Relaxed structures from a DFT study of interstitial P in Y3Al5O12 (Ia-3d)

They can include metastable forms and reference structures, such as a clean host or a free molecule. Learned potentials proposed many of the starting structures, and made any amorphous part.

A periodic cell (Al20O48PY12, atomic moments summing to 0.7 μB), relaxed in r2SCAN:
81
Lattice="6.0052 6.0052 -6.0052 6.0052 6.0052 6.0052 6.0052 -6.0052 -6.0052" pbc="T T T"
O 11.639 0.61 -10.261
Al 10.45 0.077 -9.077
O 13.239 2.398 -8.626
O 9.325 1.261 -8.436
O 11.768 -0.174 -7.781
Al 12.016 2.983 -7.494
O 9.151 -2.765 -7.234
O 8.394 3.38 -7.225
O 7.743 -0.315 -6.577
O 6.61 -4.231 -6.39
O 12.622 4.201 -6.355
O 11.395 1.83 -6.304
Al 6 0.016 -5.996
Y 9.003 1.511 -6.009
Al 8.994 4.497 -6.01
Y 14.988 4.5 -6.033
Al 11.994 5.955 -5.982
Al 8.933 -1.428 -5.924
O 6.599 1.807 -5.617
O 7.786 5.626 -5.395
O 13.78 6.426 -5.446
O 10.165 -0.278 -5.193
O 8.401 -2.629 -4.751
O 14.406 2.61 -4.823
O 9.6 3.377 -4.79
Y 6.011 -3.01 -4.507
Al 5.982 3.014 -4.474
Y 11.983 3.027 -4.502
O 6.378 -0.636 -4.231
O 12.405 0.61 -4.185
O 11.633 5.413 -4.219
O 15.317 4.829 -3.776
O 9.387 7.226 -3.61
O 8.576 1.243 -3.546
O 7.23 3.63 -3.357
O 13.209 8.412 -3.394
O 4.792 2.317 -3.347
Al 7.522 -0.069 -3.032
Y 4.493 -0.032 -3.003
Y 10.511 0.03 -2.968
Al 9.056 3.021 -3.022
Y 7.536 6.015 -3.026
Al 10.516 6.019 -2.998
Y 13.499 6.004 -2.995
O 13.177 3.619 -2.711
O 4.8 -2.415 -2.621
O 10.808 2.39 -2.65
O 8.665 -1.23 -2.398
O 2.624 1.15 -2.444
O 9.394 4.798 -2.408
O 6.382 0.437 -1.786
O 11.632 6.619 -1.783
Y 6.38 2.624 -1.507
Al 12.028 3 -1.515
P 4.544 4.435 -1.484
Y 12.015 9.004 -1.505
O 8.566 2.628 -1.208
O 9.643 8.637 -1.222
O 4.212 -0.389 -0.594
O 10.239 0.343 -0.597
O 7.854 6.385 -0.561
O 11.422 4.21 -0.381
Y 2.993 1.467 0.024
Al 9.077 1.487 0.036
Y 9.04 4.516 0.002
Al 9.064 7.507 -0.003
Al 12.01 11.993 -0.003
Al 6.096 6.09 0.081
O 6.683 4.222 0.345
O 5.384 1.778 0.352
O 11.403 10.217 0.378
O 10.253 6.365 0.617
O 9.644 2.633 1.231
Al 5.995 3.025 1.471
O 8.647 4.76 2.386
O 4.797 3.609 2.624
Al 8.922 8.915 2.921
Al 3.022 3.005 3.006
Al 8.994 3.008 2.994
Al 7.505 5.948 3.005
O 6.376 5.371 4.224

A periodic cell (Al20O48PY12, charge +5), relaxed in HSE06:
81
Lattice="6.0052 6.0052 -6.0052 6.0052 6.0052 6.0052 6.0052 -6.0052 -6.0052" pbc="T T T"
O 11.495 0.933 -9.424
O 13.331 2.449 -8.711
O 10.731 3.112 -8.471
Al 10.228 -0.918 -8.328
P 10.942 1.614 -8.158
O 9.56 0.853 -8.029
Al 12.735 3.917 -8.046
O 9.533 -2.278 -7.351
O 8.376 3.33 -7.274
O 11.517 1.569 -6.744
O 6.565 -4.239 -6.403
O 7.662 -0.353 -6.431
O 12.626 4.315 -6.394
Al 9.018 4.512 -6.086
Y 15.097 4.531 -5.97
Al 8.929 -1.436 -5.904
Y 8.762 1.521 -5.845
O 6.506 1.767 -5.588
O 7.763 5.668 -5.461
O 10.212 -0.322 -5.416
O 13.803 6.43 -5.425
O 14.38 2.602 -4.864
O 9.655 3.363 -4.883
O 8.416 -2.672 -4.822
Y 11.995 3.019 -4.658
Y 6.02 -3.051 -4.619
Al 6.003 3.078 -4.492
O 12.37 0.656 -4.318
O 11.636 5.414 -4.302
O 15.28 4.768 -3.704
O 9.37 7.171 -3.677
O 8.63 1.211 -3.623
O 6.273 -1.054 -3.539
O 7.3 3.594 -3.419
O 13.219 8.39 -3.369
O 4.775 2.556 -3.315
Y 13.46 6.034 -3.196
Y 10.517 0.003 -3.094
Al 14.848 3.002 -3.118
Al 10.508 5.984 -3.092
Al 9.09 8.91 -3.061
Y 4.485 0.307 -3.042
Al 9.086 3.029 -3.033
Y 7.557 5.935 -2.991
Al 7.518 0.112 -2.925
O 10.812 2.356 -2.731
O 13.135 3.652 -2.744
O 2.57 1.328 -2.394
O 9.431 4.776 -2.423
O 8.506 -1.22 -2.295
O 11.647 6.645 -1.914
O 6.374 0.732 -1.776
O 5.808 5.135 -1.694
Al 11.978 3.003 -1.583
Y 11.957 8.999 -1.515
Y 6.27 2.931 -1.444
O 8.517 2.634 -1.226
O 9.656 8.653 -1.241
O 4.197 -0.341 -0.726
O 10.296 0.385 -0.565
O 7.858 6.308 -0.64
O 11.418 4.222 -0.382
Al 11.905 6.054 -0.237
Al 9.019 7.503 -0.068
Al 5.97 0.056 -0.018
Y 2.999 1.51 -0.028
Al 9.067 1.515 0.029
Y 9.088 4.511 -0.034
Al 6.117 5.853 0.034
O 5.328 1.829 0.337
O 11.468 10.294 0.348
O 6.733 4.159 0.469
O 10.284 6.394 0.586
O 9.585 2.66 1.297
Al 5.967 2.98 1.505
O 8.743 4.941 2.399
O 4.766 3.623 2.619
Al 8.789 3.244 2.906
Al 7.51 6.105 2.907
O 6.396 5.374 4.054
Al 6.088 5.944 5.726

A periodic cell (Al20O48PY12, charge +4, net moment 1 μB), relaxed in HSE06:
81
Lattice="6.0052 6.0052 -6.0052 6.0052 6.0052 6.0052 6.0052 -6.0052 -6.0052" pbc="T T T"
O 11.405 0.52 -9.943
O 13.281 2.444 -8.677
P 10.97 0.944 -8.398
O 9.461 1.222 -8.359
O 11.373 -0.517 -7.898
Al 12.067 3.094 -7.57
O 8.415 3.383 -7.216
O 7.816 -0.34 -6.638
O 11.343 1.687 -6.634
O 12.578 4.221 -6.362
O 6.559 -4.197 -6.302
Y 14.853 4.508 -6.085
Al 9.04 -1.471 -6.042
Al 9.007 4.537 -5.999
Al 11.982 6.026 -5.976
Y 8.934 1.516 -5.903
O 6.655 1.786 -5.682
O 10.237 -0.317 -5.389
O 5.488 4.32 -5.38
O 7.77 5.695 -5.38
O 13.773 6.416 -5.444
O 8.439 -2.591 -4.807
O 14.335 2.608 -4.811
O 9.614 3.392 -4.781
Y 6.086 -2.83 -4.532
Al 6.254 2.919 -4.495
Y 11.997 3.051 -4.462
O 6.366 -0.56 -4.233
O 12.352 0.669 -4.203
O 11.688 5.396 -4.205
Al 4.871 4.735 -3.692
O 15.189 4.739 -3.724
O 8.577 1.284 -3.603
O 9.434 7.242 -3.61
O 4.87 2.83 -3.384
O 13.249 8.421 -3.35
O 7.24 3.743 -3.297
Y 4.482 -0.045 -2.998
Al 7.489 0.031 -3.008
Y 10.476 0.029 -2.98
Al 9.059 3.043 -2.956
Al 14.874 2.994 -2.993
Al 10.581 6.035 -3.002
Y 13.539 6.023 -3.024
Y 7.699 6.067 -2.997
O 4.797 -2.327 -2.655
O 10.781 2.379 -2.62
O 13.159 3.588 -2.617
O 8.62 -1.173 -2.406
O 2.673 1.234 -2.422
O 9.437 4.835 -2.381
O 6.321 0.642 -1.821
O 11.684 6.662 -1.796
Al 11.965 3.002 -1.476
Y 12.003 9.004 -1.525
Y 6.1 2.866 -1.422
O 8.444 2.644 -1.19
O 3.606 3.382 -1.246
O 9.634 8.679 -1.202
O 4.209 -0.339 -0.594
O 7.745 6.362 -0.627
O 10.253 0.324 -0.545
O 11.397 4.254 -0.376
Y 3.036 1.549 -0.001
Al 9.052 1.506 0.042
Y 9.045 4.517 -0.003
Al 12.009 6.016 -0.044
Al 8.996 7.518 -0.011
Al 6.042 5.965 0.158
O 6.582 4.216 0.335
O 5.395 1.794 0.405
O 10.228 6.418 0.617
O 9.635 2.664 1.253
Al 6.01 3.014 1.52
O 8.607 4.842 2.363
O 4.817 3.649 2.648
Al 3.052 3.05 2.977
Al 8.959 3.138 2.973
Al 7.503 6.059 2.988
O 6.384 5.402 4.194
Al 6.067 6.04 5.862

A periodic cell (Al20O48PY12, charge +3), relaxed in HSE06:
81
Lattice="6.0052 6.0052 -6.0052 6.0052 6.0052 6.0052 6.0052 -6.0052 -6.0052" pbc="T T T"
O 11.704 0.636 -10.356
Al 10.508 -0.114 -9.372
Al 9.077 3.015 -8.967
O 13.234 2.317 -8.585
O 9.646 1 -8.241
Al 12.043 3.105 -7.536
O 8.448 3.334 -7.191
Al 10.9 0.391 -6.917
O 7.697 -0.339 -6.655
O 6.675 -4.244 -6.426
O 11.242 2.037 -6.391
O 12.665 4.27 -6.387
Al 8.844 -1.514 -6.027
Al 9.079 4.506 -6.013
Y 14.966 4.481 -6.041
Y 8.697 1.606 -5.741
O 6.524 1.81 -5.606
O 9.968 -0.253 -5.5
O 7.832 5.625 -5.451
O 13.804 6.383 -5.39
O 8.386 -2.667 -4.782
O 14.378 2.582 -4.794
O 9.594 3.429 -4.712
Y 6.082 -3.055 -4.506
Al 5.965 3.043 -4.481
Y 11.956 3.158 -4.514
O 6.436 -0.612 -4.223
O 11.663 5.423 -4.203
O 15.291 4.752 -3.752
O 9.382 7.196 -3.639
O 8.644 1.22 -3.519
O 7.243 3.571 -3.38
O 4.78 2.417 -3.349
O 13.307 8.34 -3.295
Y 7.553 5.915 -3.198
Y 4.567 -0.007 -3.008
Al 7.52 -0.027 -2.974
Al 14.988 2.986 -3.014
Al 10.516 6.012 -2.987
Y 13.517 5.985 -2.956
Al 9.018 8.96 -3.002
Y 10.487 -0.022 -2.947
Al 9.035 3.012 -2.941
O 4.84 -2.373 -2.69
O 10.841 2.35 -2.667
O 13.224 3.612 -2.661
O 8.666 -1.249 -2.413
O 2.686 1.197 -2.365
O 9.391 4.802 -2.345
O 5.604 5.283 -2.108
O 6.396 0.631 -1.791
O 11.622 6.625 -1.778
Y 6.014 2.957 -1.539
Al 12.054 2.954 -1.529
Y 11.988 9.002 -1.48
O 8.429 2.655 -1.174
O 3.578 3.422 -1.221
O 9.639 8.598 -1.207
O 10.214 0.346 -0.652
O 4.274 -0.363 -0.602
O 11.458 4.158 -0.365
O 7.948 6.233 -0.334
Al 6.045 0.035 0
Y 3.048 1.512 -0.022
Al 9.012 1.468 -0.001
Y 9.281 4.387 0.014
Al 12.007 5.986 -0.003
Al 9.158 7.521 0.086
O 5.458 1.835 0.353
P 6.601 5.793 0.369
O 11.399 10.248 0.385
O 6.793 4.212 0.518
O 10.303 6.335 0.651
O 9.65 2.537 1.267
Al 6.067 2.901 1.585
O 6.549 6.42 1.813
O 8.706 4.756 2.432
O 4.829 3.597 2.617
Al 7.634 5.912 3.171
O 6.369 5.357 4.216
Al 6.033 6.009 5.939

A periodic cell (Al20O48PY12, charge +2, net moment 1 μB), relaxed in HSE06:
81
Lattice="6.0052 6.0052 -6.0052 6.0052 6.0052 6.0052 6.0052 -6.0052 -6.0052" pbc="T T T"
O 11.77 0.214 -10.175
Al 10.5 -0.062 -8.938
O 13.188 2.451 -8.636
O 9.386 1.189 -8.433
Al 11.971 3.027 -7.489
O 8.363 3.279 -7.219
O 7.79 -0.38 -6.62
O 6.593 -4.23 -6.358
O 11.353 1.811 -6.363
O 12.6 4.22 -6.376
Al 9.034 4.432 -6.072
Al 8.998 -1.531 -6.037
Y 9.069 1.462 -6.027
Y 14.987 4.503 -6.045
Al 11.962 -0.006 -5.939
O 6.36 1.627 -5.727
O 7.7 5.447 -5.502
O 10.186 -0.398 -5.372
O 13.8 6.357 -5.4
O 8.387 -2.66 -4.825
O 14.384 2.658 -4.786
O 9.555 3.383 -4.772
Y 6.02 -2.951 -4.496
Y 11.995 3.024 -4.509
Al 6.497 4.496 -4.539
P 6.164 2.192 -4.278
O 6.352 -0.656 -4.222
O 12.333 0.645 -4.233
O 11.642 5.392 -4.249
O 8.622 1.261 -3.631
O 15.404 4.736 -3.586
O 9.36 7.219 -3.649
O 4.747 2.259 -3.549
O 13.204 8.375 -3.388
Y 10.456 0.018 -3.061
O 7.327 4.078 -3.057
Al 9.001 -2.963 -3.033
Al 7.471 0.042 -3.012
Al 14.924 2.995 -3.011
Al 10.531 6.021 -3.046
Y 13.516 6 -3.033
Al 14.981 8.957 -3.018
Y 4.468 -0.121 -2.95
Al 9.045 3.101 -2.94
O 4.756 -2.413 -2.633
O 10.779 2.414 -2.647
O 13.198 3.602 -2.627
Y 7.62 6.235 -2.61
O 8.616 -1.195 -2.426
O 2.631 1.196 -2.428
O 9.482 4.864 -2.27
O 6.332 0.591 -1.771
O 11.669 6.586 -1.837
O 5.579 5.44 -1.664
Y 11.95 8.988 -1.551
Y 6.018 3.047 -1.456
Al 11.989 2.981 -1.517
O 8.372 2.651 -1.204
O 3.619 3.32 -1.247
O 9.568 8.595 -1.226
O 10.167 0.435 -0.68
O 4.183 -0.386 -0.613
O 7.77 6.396 -0.456
O 11.393 4.148 -0.36
Al 11.904 0.103 -0.278
Al 11.953 5.853 -0.097
Al 6.004 -0.001 -0.003
Y 3.001 1.474 -0.006
Al 8.966 1.512 -0.004
Y 8.986 4.479 0.053
Al 9.04 7.51 0.072
O 11.342 10.331 0.159
O 5.377 1.786 0.355
O 6.593 4.202 0.392
O 10.2 6.296 0.607
O 9.644 2.591 1.222
Al 5.981 2.978 1.503
O 8.606 4.751 2.401
O 4.768 3.593 2.63
Al 7.493 6.018 2.925
O 6.338 5.439 4.101

A periodic cell (Al20O48PY12, charge +1), relaxed in HSE06:
81
Lattice="6.0052 6.0052 -6.0052 6.0052 6.0052 6.0052 6.0052 -6.0052 -6.0052" pbc="T T T"
O 11.756 0.199 -10.189
Al 10.498 -0.06 -8.948
O 13.179 2.448 -8.638
O 9.386 1.196 -8.441
Al 11.966 3.031 -7.489
O 8.367 3.282 -7.216
O 7.805 -0.392 -6.638
O 11.352 1.811 -6.362
O 12.596 4.208 -6.359
O 6.596 -4.232 -6.344
Al 9.027 4.436 -6.066
Y 14.981 4.516 -6.061
Al 9.005 -1.533 -6.034
Al 11.962 -0.011 -5.95
Y 9.061 1.464 -6.015
Al 12.002 5.994 -5.996
O 6.39 1.595 -5.745
O 7.681 5.42 -5.475
O 10.191 -0.401 -5.374
O 13.799 6.363 -5.387
O 8.391 -2.665 -4.826
O 14.386 2.658 -4.798
O 9.578 3.399 -4.772
Al 6.468 4.379 -4.553
Y 6.012 -2.938 -4.492
Y 12.005 3.011 -4.5
O 6.363 -0.713 -4.245
O 12.34 0.636 -4.24
P 6.214 2.149 -4.232
O 11.643 5.389 -4.243
O 8.702 1.273 -3.655
O 9.353 7.218 -3.652
O 15.391 4.75 -3.591
O 4.719 2.287 -3.46
O 13.204 8.389 -3.382
Al 7.433 0.142 -3.065
Al 8.984 -2.943 -3.034
Y 4.488 -0.06 -2.975
Y 10.457 0.008 -3.049
Al 14.963 2.992 -3.022
O 7.33 4.068 -3.024
Al 10.527 6.025 -3.048
Y 13.518 5.997 -3.031
Al 14.985 8.973 -3.013
Al 9.059 3.104 -2.943
Y 7.601 6.212 -2.655
O 4.753 -2.404 -2.627
O 10.798 2.422 -2.641
O 13.217 3.596 -2.627
O 8.587 -1.156 -2.454
O 2.615 1.199 -2.417
O 9.486 4.864 -2.275
O 11.666 6.586 -1.844
O 6.332 0.552 -1.726
O 5.569 5.447 -1.669
Y 6.015 3.005 -1.476
Al 12.01 2.979 -1.513
Y 11.949 8.976 -1.525
O 8.381 2.643 -1.207
O 3.618 3.317 -1.233
O 9.553 8.605 -1.239
O 10.165 0.456 -0.683
O 4.169 -0.378 -0.606
O 7.769 6.396 -0.483
O 11.392 4.15 -0.374
Al 11.898 0.092 -0.246
Al 11.964 5.854 -0.09
Y 2.99 1.474 -0.011
Al 8.964 1.516 0.003
Y 8.98 4.485 0.042
Al 9.034 7.514 0.056
O 11.296 10.357 0.12
O 5.374 1.782 0.372
O 6.595 4.199 0.386
O 10.195 6.305 0.604
O 9.638 2.603 1.222
Al 5.978 2.987 1.506
O 8.619 4.765 2.399
O 4.763 3.597 2.638
Al 7.496 6.017 2.931
O 6.348 5.45 4.112

A periodic cell (Al20O48PY12, net moment 1 μB), relaxed in HSE06:
81
Lattice="6.0052 6.0052 -6.0052 6.0052 6.0052 6.0052 6.0052 -6.0052 -6.0052" pbc="T T T"
O 11.593 0.588 -10.234
Al 8.993 -3.01 -8.992
Al 10.499 -0.017 -9.006
O 13.238 2.265 -8.715
O 9.347 1.161 -8.384
Al 12.021 2.748 -7.538
O 8.307 3.244 -7.212
O 7.79 -0.391 -6.55
P 11.218 4.699 -6.548
O 6.598 -4.224 -6.383
O 13.016 3.748 -6.43
O 11.351 1.648 -6.335
Al 9.002 -1.53 -5.965
Al 6.003 -0.011 -5.958
Y 9.022 1.456 -5.956
Al 8.748 4.394 -5.974
Y 15.073 4.45 -5.976
Al 17.991 5.985 -5.994
O 6.602 1.757 -5.575
O 10.227 -0.44 -5.355
O 13.953 6.402 -5.356
O 7.708 5.635 -5.316
O 8.385 -2.664 -4.776
O 14.472 2.581 -4.723
O 9.435 3.345 -4.739
Y 5.999 -3.019 -4.508
Y 12.046 2.933 -4.528
Al 6.001 2.982 -4.474
O 6.353 -0.612 -4.154
O 12.383 0.569 -4.186
O 11.752 5.54 -4.123
O 8.668 1.179 -3.583
O 15.385 4.76 -3.585
O 9.403 7.205 -3.625
O 13.206 8.39 -3.391
O 4.78 2.396 -3.347
O 7.187 3.609 -3.33
Y 4.492 0.094 -3.067
Al 7.504 0.014 -2.956
Y 10.511 -0.03 -2.98
Al 8.992 2.987 -2.977
Y 7.515 5.983 -3.009
Al 10.528 6.028 -2.955
Al 8.996 8.982 -2.985
Al 15.002 8.954 -3.014
Y 13.536 5.942 -2.879
O 4.797 -2.642 -2.71
O 10.801 2.397 -2.65
O 13.208 3.614 -2.631
O 8.629 -1.229 -2.394
O 2.592 1.254 -2.406
O 9.39 4.802 -2.383
O 6.447 0.831 -1.787
O 5.636 5.395 -1.79
O 11.648 6.613 -1.716
Al 11.995 3.005 -1.508
Y 5.966 3.082 -1.51
Y 11.997 8.941 -1.48
O 8.445 2.651 -1.201
O 3.578 3.36 -1.193
O 9.628 8.6 -1.209
O 3.738 -0.427 -0.868
O 10.256 0.342 -0.644
O 7.785 6.365 -0.589
O 11.413 4.213 -0.357
Y 2.895 1.504 -0.01
Al 9.115 1.52 -0.034
Y 9.014 4.506 0.008
Al 6.006 5.964 0.034
Al 8.989 7.498 0.012
Al 6.277 0.432 0.174
O 5.353 1.909 0.397
O 6.64 4.229 0.382
O 11.413 10.181 0.374
O 10.213 6.364 0.627
O 9.617 2.649 1.19
Al 5.998 3.089 1.547
O 8.674 4.783 2.425
O 4.784 3.621 2.684
Al 7.521 5.984 3.035
O 6.405 5.367 4.249

A periodic cell (Al20O48PY12, charge -1), relaxed in HSE06:
81
Lattice="6.0052 6.0052 -6.0052 6.0052 6.0052 6.0052 6.0052 -6.0052 -6.0052" pbc="T T T"
O 11.597 0.56 -10.247
Al 10.49 -0.003 -9.003
Al 14.993 2.984 -8.98
O 10.767 3.084 -8.793
O 13.249 2.266 -8.723
O 9.281 1.104 -8.354
Al 12.002 2.754 -7.56
O 8.342 3.262 -7.201
P 11.343 4.733 -6.737
O 7.774 -0.401 -6.523
O 6.594 -4.236 -6.392
O 13.086 3.641 -6.409
O 11.326 1.653 -6.331
Al 8.998 -1.53 -5.954
Y 9.014 1.458 -5.956
Al 8.876 4.423 -5.993
Y 15.067 4.439 -5.964
Al 5.991 -0.014 -5.936
O 6.606 1.762 -5.566
O 10.223 -0.441 -5.355
O 7.742 5.614 -5.333
O 13.933 6.392 -5.346
O 8.388 -2.663 -4.771
O 14.523 2.573 -4.707
O 9.487 3.349 -4.731
Y 11.948 3.047 -4.594
Y 5.988 -3.039 -4.516
Al 6.007 2.989 -4.466
O 12.38 0.562 -4.188
O 6.343 -0.623 -4.148
O 11.729 5.575 -4.084
O 8.659 1.174 -3.593
O 15.386 4.762 -3.585
O 9.402 7.215 -3.615
O 13.192 8.398 -3.378
O 4.787 2.418 -3.336
O 7.2 3.626 -3.337
Y 10.509 -0.017 -2.985
Y 4.514 0.112 -3.015
Al 8.99 2.987 -2.979
Al 14.995 2.995 -2.994
Y 7.516 5.986 -3.018
Al 14.989 8.915 -3.026
Al 7.482 0.015 -2.934
Al 10.516 6.056 -2.917
Y 13.522 5.903 -2.843
O 10.788 2.39 -2.649
O 13.189 3.622 -2.648
O 8.625 -1.222 -2.387
O 2.572 1.272 -2.402
O 9.391 4.812 -2.378
O 6.479 0.944 -1.817
O 5.637 5.415 -1.791
O 11.649 6.622 -1.688
Al 11.989 2.992 -1.522
Y 5.976 3.08 -1.503
Y 12.01 8.954 -1.468
O 8.449 2.67 -1.217
O 3.565 3.371 -1.194
O 9.647 8.595 -1.211
O 3.777 -0.346 -0.881
O 10.249 0.339 -0.647
O 7.785 6.367 -0.59
O 11.409 4.202 -0.365
Al 9.077 1.506 -0.063
Y 2.891 1.506 -0.019
Y 9.018 4.506 0.02
Al 6.007 5.983 0.04
Al 8.986 7.504 0.015
Al 11.998 11.974 0.005
Al 6.226 0.404 0.283
O 5.341 1.918 0.419
O 6.64 4.235 0.389
O 11.419 10.18 0.374
O 10.212 6.362 0.624
O 9.556 2.634 1.156
Al 5.993 3.103 1.556
O 8.694 4.778 2.443
O 4.782 3.633 2.694
Al 7.528 5.989 3.026
O 6.406 5.367 4.242

A periodic cell (Al20O48PY12, charge -2, net moment 1 μB), relaxed in HSE06:
81
Lattice="6.0052 6.0052 -6.0052 6.0052 6.0052 6.0052 6.0052 -6.0052 -6.0052" pbc="T T T"
P 11.219 0.928 -10.373
Al 9.035 3.021 -8.973
Al 10.395 -0.238 -8.736
O 13.275 2.454 -8.584
O 9.266 1.152 -8.202
Al 12.014 3.019 -7.5
O 8.44 3.403 -7.22
O 6.738 -4.14 -6.48
O 7.755 -0.36 -6.526
O 12.607 4.265 -6.373
O 11.411 1.859 -6.32
Al 9.028 -1.451 -5.982
Al 5.992 0.106 -5.98
Y 8.971 1.547 -5.954
Al 9.05 4.53 -6.019
Y 15.046 4.555 -6.012
Al 12.035 0.074 -5.89
O 6.584 1.898 -5.611
O 7.792 5.624 -5.484
O 13.823 6.396 -5.399
O 10.201 -0.323 -5.324
O 8.456 -2.598 -4.775
O 14.394 2.662 -4.807
O 9.651 3.42 -4.792
Y 6.219 -2.733 -4.493
Y 11.994 3.081 -4.499
Al 5.962 3.273 -4.466
O 6.391 -0.465 -4.187
O 12.394 0.694 -4.192
O 11.616 5.47 -4.222
O 5.664 4.863 -3.668
O 8.724 1.198 -3.6
O 9.34 7.224 -3.636
O 15.169 4.756 -3.524
O 4.766 2.411 -3.376
O 7.36 3.369 -3.318
O 13.228 8.407 -3.347
Y 10.512 -0.034 -3.039
Y 4.523 0.093 -2.996
Al 7.545 0.08 -2.959
Al 14.97 3.014 -3.001
Al 10.466 6.031 -3.001
Y 13.482 6.049 -3.005
Al 9.021 9 -2.97
Al 9.058 2.986 -2.948
Y 7.39 5.989 -2.948
O 4.829 -2.343 -2.64
O 10.809 2.457 -2.639
O 13.168 3.639 -2.642
O 8.611 -1.222 -2.424
O 2.647 1.262 -2.397
O 9.357 4.828 -2.373
O 6.394 0.656 -1.769
O 11.612 6.63 -1.78
Y 6.032 3.087 -1.531
Al 11.994 3.059 -1.495
O 5.597 5.461 -1.471
Y 12.01 8.96 -1.514
O 8.463 2.661 -1.154
O 3.599 3.427 -1.201
O 9.607 8.63 -1.223
O 10.14 0.395 -0.887
O 4.23 -0.309 -0.612
O 7.8 6.405 -0.556
O 11.404 4.272 -0.346
Al 6.028 0.053 -0.006
Y 2.987 1.525 0.009
Al 9.094 1.508 0.048
Y 9.001 4.53 0.028
Al 9.011 7.538 0.009
O 11.328 10.222 0.083
O 5.419 1.839 0.348
O 6.658 4.254 0.458
O 10.226 6.414 0.618
O 9.448 2.76 1.253
Al 6.035 3.01 1.508
O 8.689 4.866 2.434
O 4.793 3.587 2.633
Al 7.547 6.066 2.968
O 6.421 5.402 4.109
Al 6.061 5.988 5.781

A periodic cell (Al20O48PY12, charge -3), relaxed in HSE06:
81
Lattice="6.0052 6.0052 -6.0052 6.0052 6.0052 6.0052 6.0052 -6.0052 -6.0052" pbc="T T T"
O 11.782 0.408 -10.213
Al 10.505 0.117 -9.039
Al 8.998 3.075 -8.835
O 13.252 2.388 -8.62
O 9.376 1.187 -8.163
Al 12.044 3.003 -7.467
O 8.428 3.407 -7.121
O 7.821 -0.37 -6.52
O 6.669 -4.2 -6.362
O 11.426 1.811 -6.326
O 12.619 4.175 -6.297
Al 6.025 -5.983 -6.013
Al 9.068 -1.5 -6.005
Al 6.024 0.045 -5.997
Al 12.024 0.027 -6.003
Al 9.097 4.534 -5.959
Y 9.017 1.503 -5.941
Y 15.001 4.57 -5.933
O 6.618 1.814 -5.636
O 10.26 -0.363 -5.402
O 7.873 5.669 -5.437
O 13.762 6.36 -5.009
O 8.519 -2.754 -4.905
O 14.377 2.646 -4.784
O 9.65 3.385 -4.755
Y 6.253 -2.789 -4.477
Y 12.01 3.037 -4.454
Al 6.006 3.053 -4.533
O 6.391 -0.542 -4.215
O 12.368 0.633 -4.196
O 11.631 5.343 -4.135
O 8.65 1.261 -3.623
O 15.391 4.843 -3.565
O 9.415 7.209 -3.591
O 4.718 2.544 -3.494
O 7.218 3.671 -3.43
O 13.237 8.442 -3.23
Y 4.47 0.008 -3.108
Y 10.482 -0.036 -2.999
Al 8.989 3.021 -3.013
Al 15.02 3.055 -3.018
Y 7.519 6.018 -3
Al 10.532 6.001 -2.969
O 8.69 -1.303 -2.901
Al 7.499 0.078 -2.891
Y 13.523 6.022 -2.917
O 10.786 2.421 -2.591
O 13.241 3.59 -2.598
O 4.861 -2.268 -2.513
O 2.653 1.251 -2.399
O 9.377 4.806 -2.384
O 6.034 0.907 -2.051
O 5.641 5.478 -1.783
O 11.632 6.671 -1.759
Y 5.962 3.061 -1.562
Al 12.003 3 -1.456
Y 11.99 9.043 -1.491
O 8.28 2.711 -1.32
O 7.9 0.066 -1.184
O 3.65 3.395 -1.24
O 9.6 8.701 -1.212
O 10.289 0.257 -0.702
O 7.795 6.417 -0.598
O 4.308 -0.36 -0.543
O 11.506 4.329 -0.436
Al 8.781 1.294 -0.312
Y 3.077 1.471 -0.075
Y 9.016 4.481 -0.06
Al 6.172 0.024 -0.037
Al 9.002 7.55 -0.005
O 11.436 10.232 0.323
O 5.524 1.799 0.362
O 6.635 4.248 0.366
O 10.21 6.402 0.581
P 9.868 2.397 1.233
Al 6.139 2.99 1.507
O 8.588 4.829 2.469
O 4.88 3.557 2.609
Al 3.089 2.978 2.939
Al 7.494 6.059 3.023
O 6.403 5.409 4.213

A periodic cell (Al20O48PY12, charge +5), relaxed in DD-RSH-CAM:
81
Lattice="6.0052 6.0052 -6.0052 6.0052 6.0052 6.0052 6.0052 -6.0052 -6.0052" pbc="T T T"
O 11.516 0.952 -9.397
O 13.356 2.473 -8.722
O 10.712 3.081 -8.477
Al 10.216 -0.932 -8.31
P 10.925 1.604 -8.154
O 9.568 0.83 -8.021
Al 12.775 3.921 -8.038
O 9.508 -2.265 -7.347
O 8.381 3.333 -7.276
O 11.522 1.553 -6.762
O 6.558 -4.231 -6.404
O 7.653 -0.351 -6.388
O 12.619 4.32 -6.396
Al 9.018 4.512 -6.093
Y 15.114 4.535 -5.962
Al 8.922 -1.435 -5.898
Y 8.742 1.52 -5.831
O 6.489 1.781 -5.604
O 7.766 5.673 -5.487
O 10.2 -0.321 -5.421
O 13.812 6.427 -5.432
O 14.394 2.603 -4.872
O 9.638 3.359 -4.89
O 8.435 -2.678 -4.823
Y 11.991 3.021 -4.663
Y 6.024 -3.046 -4.611
Al 6.002 3.08 -4.494
O 12.369 0.646 -4.326
O 11.638 5.426 -4.306
O 15.274 4.759 -3.687
O 9.37 7.159 -3.671
O 8.62 1.205 -3.609
O 6.277 -1.061 -3.494
O 7.298 3.585 -3.417
O 13.218 8.408 -3.368
O 4.784 2.561 -3.315
Y 13.46 6.04 -3.218
Y 10.516 0.005 -3.109
Al 14.841 3 -3.125
Al 10.509 5.977 -3.097
Al 9.103 8.893 -3.066
Y 4.487 0.308 -3.04
Al 9.085 3.03 -3.033
Y 7.554 5.933 -2.982
Al 7.518 0.11 -2.899
O 13.127 3.633 -2.754
O 10.809 2.368 -2.736
O 2.576 1.329 -2.415
O 9.429 4.775 -2.442
O 8.511 -1.207 -2.279
O 11.654 6.626 -1.925
O 6.371 0.732 -1.767
O 5.797 5.126 -1.692
Al 11.975 3.003 -1.584
Y 11.958 9.002 -1.519
Y 6.282 2.926 -1.442
O 8.528 2.634 -1.22
O 9.652 8.65 -1.24
O 4.194 -0.337 -0.713
O 7.863 6.304 -0.636
O 10.3 0.39 -0.539
O 11.422 4.219 -0.386
Al 11.899 6.053 -0.253
Al 9.02 7.502 -0.071
Al 5.967 0.056 -0.02
Y 3.001 1.508 -0.03
Al 9.07 1.517 0.033
Y 9.091 4.511 -0.038
Al 6.117 5.852 0.027
O 5.346 1.828 0.341
O 11.483 10.296 0.342
O 6.714 4.163 0.465
O 10.284 6.389 0.568
O 9.567 2.67 1.292
Al 5.97 2.983 1.503
O 8.739 4.949 2.409
O 4.77 3.607 2.62
Al 8.784 3.256 2.905
Al 7.509 6.111 2.9
O 6.387 5.402 4.045
Al 6.091 5.953 5.714
